Relaxed structures: WMoO6

Shear strain was applied to WMoO6 between [100] and [010]. The strain is the decrease of the right angle between them, in hundredths of a radian. Indices refer to the conventional cell of the ordered crystal (Amm2). Only the atoms relaxed in the strained cells.

WMoO6 (Amm2), +1.2% shear strain between [100] and [010], relaxed in PBEsol (VASP) (doubtful):
{"group": "C2", "cell": {"a": 5.481, "b": 5.504, "c": 7.422, "beta": 90.69}, "sites": [["Mo", "2b", 0, 0.5708, 0.5], ["O", "4c", 0.0002, 0.4979, 0.2516], ["O", "4c", 0.2461, 0.7704, 0.5004], ["O", "4c", 0.248, 0.2268, 0.0002], ["W", "2a", 0, 0.4392, 0]]}

WMoO6 (Amm2), +2.4% shear strain between [100] and [010], relaxed in PBEsol (VASP) (doubtful):
{"group": "C2", "cell": {"a": 5.482, "b": 5.504, "c": 7.423, "beta": 91.38}, "sites": [["Mo", "2b", 0, 0.5707, 0.5], ["O", "4c", 0.0003, 0.4979, 0.2516], ["O", "4c", 0.2461, 0.7703, 0.5008], ["O", "4c", 0.248, 0.2268, 0.0005], ["W", "2a", 0, 0.4392, 0]]}

WMoO6 (Amm2), +3.6% shear strain between [100] and [010], relaxed in PBEsol (VASP) (doubtful):
{"group": "C2", "cell": {"a": 5.482, "b": 5.504, "c": 7.423, "beta": 92.06}, "sites": [["Mo", "2b", 0, 0.5707, 0.5], ["O", "4c", 0.0005, 0.4979, 0.2516], ["O", "4c", 0.2461, 0.7702, 0.5012], ["O", "4c", 0.248, 0.2269, 0.0007], ["W", "2a", 0, 0.4393, 0]]}
